Relaxed structures: Ti3V2N4

Films of Ti3V2N4 were cut with (001) or (110) faces. Each has the bulk's composition, and bare surfaces. Indices refer to the conventional cell of the ordered crystal (C2/m). The in-plane lattice was held at the bulk's, and all atoms relaxed.

The (001) surface of Ti3V2N4 (C2/m), 12.4 Å film, relaxed in r2SCAN:
18
Lattice="2.9477 0 0 -1.4739 4.8842 0 0 0 24.0235" pbc="T T F"
V 1.474 3.63 6.689
N 0 4.846 6.887
Ti 0 1.214 7.613
N 1.474 2.623 8.276
Ti 0 3.998 8.931
N 0 0.472 9.553
Ti 1.474 1.806 10.188
N 0 3.139 10.805
V 1.474 4.377 11.329
V 0 2.555 12.695
N 1.474 3.794 13.218
Ti 1.474 0.242 13.835
N 0 1.576 14.471
Ti 1.474 2.935 15.092
N 0 4.309 15.747
Ti 0 0.834 16.41
N 1.474 2.087 17.137
V 0 3.302 17.335

The (001) surface of Ti3V2N4 (C2/m), 12.4 Å film, relaxed in PBEsol:
18
Lattice="2.9352 0 0 -1.4676 4.8589 0 0 0 24.0235" pbc="T T F"
V 1.468 3.62 6.712
N 0 4.822 6.913
Ti 0 1.207 7.665
N 1.468 2.607 8.292
Ti 0 3.972 8.949
N 0 0.466 9.574
Ti 1.468 1.805 10.181
N 0 3.119 10.816
V 1.468 4.344 11.322
V 0 2.553 12.701
N 1.468 3.778 13.208
Ti 1.468 0.233 13.842
N 0 1.571 14.45
Ti 1.468 2.924 15.075
N 0 4.289 15.732
Ti 0 0.831 16.359
N 1.468 2.075 17.11
V 0 3.277 17.311

The (110) surface of Ti3V2N4 (C2/m), 11.1 Å film, relaxed in r2SCAN:
36
Lattice="5.1017 0.0089 0 -1.3204 6.3355 0 0 0 23.5003" pbc="T T F"
N 0.897 0.821 6.591
V 3.05 4.131 6.712
N 3.409 2.387 7.031
Ti 0.359 5.549 7.117
Ti 4.332 0.698 7.517
Ti 1.721 1.92 8.065
N 3.758 5.123 8.16
N 2.52 0.107 8.672
V 4.195 3.247 8.682
N 0.024 1.466 9.222
V 2.137 4.678 9.293
N 2.581 2.829 9.791
Ti -0.472 5.909 9.848
Ti 3.395 1.033 10.356
Ti 0.823 2.501 10.873
N 2.886 5.572 10.934
V 3.342 3.726 11.425
N 1.663 0.609 11.477
N 4.279 1.953 12.023
V 1.28 5.172 12.075
Ti 0.017 0.052 12.627
N 1.736 3.325 12.566
Ti 2.548 1.529 13.144
Ti -0.008 2.98 13.652
N 2.041 6.069 13.709
V 2.485 4.219 14.207
N 0.816 1.087 14.278
N 3.422 2.455 14.828
V 0.427 5.651 14.818
N 0.863 3.774 15.341
Ti 4.221 0.642 15.435
Ti 1.61 1.864 15.983
Ti 4.263 3.348 16.383
N 2.533 0.175 16.47
V 1.572 4.766 16.788
N -0.057 1.732 16.91

The (110) surface of Ti3V2N4 (C2/m), 11.1 Å film, relaxed in PBEsol:
36
Lattice="5.0757 -0.0001 0 -1.3247 6.2877 0 0 0 23.5003" pbc="T T F"
N 0.89 0.8 6.604
V 3.01 4.083 6.728
N 3.403 2.364 7.04
Ti 0.335 5.492 7.144
Ti 4.31 0.674 7.558
Ti 1.72 1.883 8.096
N 3.725 5.054 8.175
N 2.505 0.087 8.684
V 4.169 3.19 8.694
N 0.03 1.46 9.235
V 2.113 4.653 9.298
N 2.571 2.814 9.796
Ti -0.501 5.889 9.85
Ti 3.374 1.011 10.362
Ti 0.844 2.448 10.889
N 2.857 5.506 10.938
V 3.323 3.675 11.429
N 1.651 0.595 11.48
N 4.257 1.936 12.02
V 1.26 5.144 12.071
Ti -0.013 0.084 12.611
N 1.726 3.313 12.562
Ti 2.533 1.52 13.139
Ti 0.008 2.93 13.65
N 2.012 6.005 13.704
V 2.47 4.166 14.203
N 0.802 1.071 14.265
N 3.403 2.445 14.816
V 0.413 5.629 14.806
N 0.858 3.765 15.325
Ti 4.188 0.649 15.404
Ti 1.598 1.857 15.942
Ti 4.247 3.327 16.357
N 2.505 0.167 16.461
V 1.573 4.736 16.772
N -0.059 1.732 16.896
